Relaxed structures: V12Al3Ge

One point defect at a time was put into V12Al3Ge: V-on-Al antisite (site 2 of 2); V vacancy (site 3 of 5). The perfect cell has 32 atoms. Its lattice was held, and the atoms relaxed.

V12Al3Ge (Pmmm), relaxed in r2SCAN:
{"group": "Pmmm", "cell": {"a": 4.688, "b": 4.749, "c": 9.75}, "sites": [["Al", "1f", 0.5, 0.5, 0], ["Al", "2q", 0, 0, 0.2512], ["Ge", "1h", 0.5, 0.5, 0.5], ["V", "2m", 0, 0.2326, 0], ["V", "2n", 0, 0.2412, 0.5], ["V", "2s", 0.5, 0, 0.1223], ["V", "2s", 0.5, 0, 0.3786], ["V", "4x", 0.2612, 0.5, 0.2531]]}

V12Al3Ge (Pmmm), relaxed in PBEsol:
{"group": "Pmmm", "cell": {"a": 4.669, "b": 4.705, "c": 9.7}, "sites": [["Al", "1f", 0.5, 0.5, 0], ["Al", "2q", 0, 0, 0.2511], ["Ge", "1h", 0.5, 0.5, 0.5], ["V", "2m", 0, 0.2329, 0], ["V", "2n", 0, 0.2403, 0.5], ["V", "2s", 0.5, 0, 0.1234], ["V", "2s", 0.5, 0, 0.3778], ["V", "4x", 0.2633, 0.5, 0.253]]}

V12Al3Ge (Pmmm), relaxed in r2SCAN+SOC:
{"group": "Pmmm", "cell": {"a": 4.696, "b": 4.75, "c": 9.735}, "sites": [["Al", "1f", 0.5, 0.5, 0], ["Al", "2q", 0, 0, 0.2512], ["Ge", "1h", 0.5, 0.5, 0.5], ["V", "2m", 0, 0.2336, 0], ["V", "2n", 0, 0.2417, 0.5], ["V", "2s", 0.5, 0, 0.1227], ["V", "2s", 0.5, 0, 0.3782], ["V", "4x", 0.2603, 0.5, 0.253]]}

A neutral V-on-Al antisite (site 2 of 2) in V12Al3Ge (Pmmm), 32-atom cell, relaxed in r2SCAN:
{"group": "Fmm2", "cell": {"a": 9.377, "b": 9.499, "c": 19.501}, "sites": [["Al", "4a", 0, 0, 0.1257], ["Al", "4a", 0, 0, 0.3746], ["Al", "4a", 0, 0, 0.6256], ["Al", "8b", 0.25, 0.25, 0.4997], ["Ge", "8b", 0.25, 0.25, 0.2498], ["V", "4a", 0, 0, 0.8757], ["V", "8c", 0, 0.1161, 0.4994], ["V", "8c", 0, 0.1197, 0.2509], ["V", "8c", 0, 0.1203, 0], ["V", "8c", 0, 0.1209, 0.7509], ["V", "8d", 0.2461, 0, 0.936], ["V", "8d", 0.2479, 0, 0.8134], ["V", "8d", 0.249, 0, 0.0616], ["V", "8d", 0.2492, 0, 0.6891], ["V", "16e", 0.1257, 0.2484, 0.8733], ["V", "16e", 0.1286, 0.2498, 0.6259]]}

A neutral V-on-Al antisite (site 2 of 2) in V12Al3Ge (Pmmm), 32-atom cell, relaxed in PBEsol:
{"group": "Fmm2", "cell": {"a": 9.337, "b": 9.409, "c": 19.4}, "sites": [["Al", "4a", 0, 0, 0.1254], ["Al", "4a", 0, 0, 0.3748], ["Al", "4a", 0, 0, 0.6257], ["Al", "8b", 0.25, 0.25, 0.4996], ["Ge", "8b", 0.25, 0.25, 0.25], ["V", "4a", 0, 0, 0.8754], ["V", "8c", 0, 0.1165, 0.4993], ["V", "8c", 0, 0.1193, 0.2509], ["V", "8c", 0, 0.1204, 0.9993], ["V", "8c", 0, 0.1209, 0.7513], ["V", "8d", 0.2456, 0, 0.936], ["V", "8d", 0.2473, 0, 0.8133], ["V", "8d", 0.2493, 0, 0.0617], ["V", "8d", 0.2495, 0, 0.689], ["V", "16e", 0.1261, 0.2478, 0.8734], ["V", "16e", 0.1309, 0.2498, 0.626]]}

A neutral V-on-Al antisite (site 2 of 2) in V12Al3Ge (Pmmm), 32-atom cell, relaxed in r2SCAN+SOC:
{"group": "Fmm2", "cell": {"a": 9.391, "b": 9.501, "c": 19.471}, "sites": [["Al", "4a", 0, 0, 0.1257], ["Al", "4a", 0, 0, 0.3746], ["Al", "4a", 0, 0, 0.6256], ["Al", "8b", 0.25, 0.25, 0.4997], ["Ge", "8b", 0.25, 0.25, 0.2498], ["V", "4a", 0, 0, 0.8757], ["V", "8c", 0, 0.1166, 0.4994], ["V", "8c", 0, 0.12, 0.2509], ["V", "8c", 0, 0.1207, 0], ["V", "8c", 0, 0.1212, 0.751], ["V", "8d", 0.2461, 0, 0.9359], ["V", "8d", 0.2478, 0, 0.8134], ["V", "8d", 0.2491, 0, 0.0617], ["V", "8d", 0.2492, 0, 0.689], ["V", "16e", 0.1256, 0.2484, 0.8733], ["V", "16e", 0.1284, 0.2498, 0.6259]]}

A neutral V vacancy (site 3 of 5) in V12Al3Ge (Pmmm), 32-atom cell, relaxed in r2SCAN:
{"group": "Fmm2", "cell": {"a": 9.377, "b": 9.499, "c": 19.501}, "sites": [["Al", "8c", 0, 0.2481, 0.2482], ["Al", "8d", 0.2467, 0, 0.1266], ["Al", "8d", 0.2499, 0, 0.3764], ["Ge", "8c", 0, 0.2489, 0.4988], ["V", "4a", 0, 0, 0.0614], ["V", "4a", 0, 0, 0.3104], ["V", "4a", 0, 0, 0.4371], ["V", "4a", 0, 0, 0.5622], ["V", "4a", 0, 0, 0.6877], ["V", "4a", 0, 0, 0.8123], ["V", "4a", 0, 0, 0.9406], ["V", "16e", 0.1206, 0.2488, 0.3737], ["V", "16e", 0.1238, 0.2429, 0.6218], ["V", "16e", 0.2433, 0.1217, 0.7525], ["V", "16e", 0.2493, 0.1199, 0.0021]]}

A neutral V vacancy (site 3 of 5) in V12Al3Ge (Pmmm), 32-atom cell, relaxed in PBEsol:
{"group": "Fmm2", "cell": {"a": 9.337, "b": 9.409, "c": 19.4}, "sites": [["Al", "8c", 0, 0.2455, 0.2473], ["Al", "8d", 0.2442, 0, 0.1275], ["Al", "8d", 0.2494, 0, 0.8768], ["Ge", "8c", 0, 0.2485, 0.4985], ["V", "4a", 0, 0, 0.0605], ["V", "4a", 0, 0, 0.312], ["V", "4a", 0, 0, 0.4368], ["V", "4a", 0, 0, 0.5624], ["V", "4a", 0, 0, 0.6874], ["V", "4a", 0, 0, 0.8122], ["V", "4a", 0, 0, 0.9405], ["V", "16e", 0.1189, 0.2484, 0.3736], ["V", "16e", 0.1226, 0.2424, 0.6212], ["V", "16e", 0.2427, 0.1215, 0.7529], ["V", "16e", 0.2489, 0.1195, 0.0023]]}

A neutral V vacancy (site 3 of 5) in V12Al3Ge (Pmmm), 32-atom cell, relaxed in r2SCAN+SOC:
{"group": "Fmm2", "cell": {"a": 9.391, "b": 9.501, "c": 19.471}, "sites": [["Al", "8c", 0, 0.2481, 0.2482], ["Al", "8d", 0.2468, 0, 0.1265], ["Al", "8d", 0.2499, 0, 0.3763], ["Ge", "8c", 0, 0.2489, 0.4989], ["V", "4a", 0, 0, 0.0615], ["V", "4a", 0, 0, 0.3105], ["V", "4a", 0, 0, 0.437], ["V", "4a", 0, 0, 0.5622], ["V", "4a", 0, 0, 0.6877], ["V", "4a", 0, 0, 0.8122], ["V", "4a", 0, 0, 0.9406], ["V", "16e", 0.1209, 0.2488, 0.3737], ["V", "16e", 0.1241, 0.243, 0.6219], ["V", "16e", 0.2434, 0.1223, 0.7524], ["V", "16e", 0.2492, 0.1203, 0.002]]}
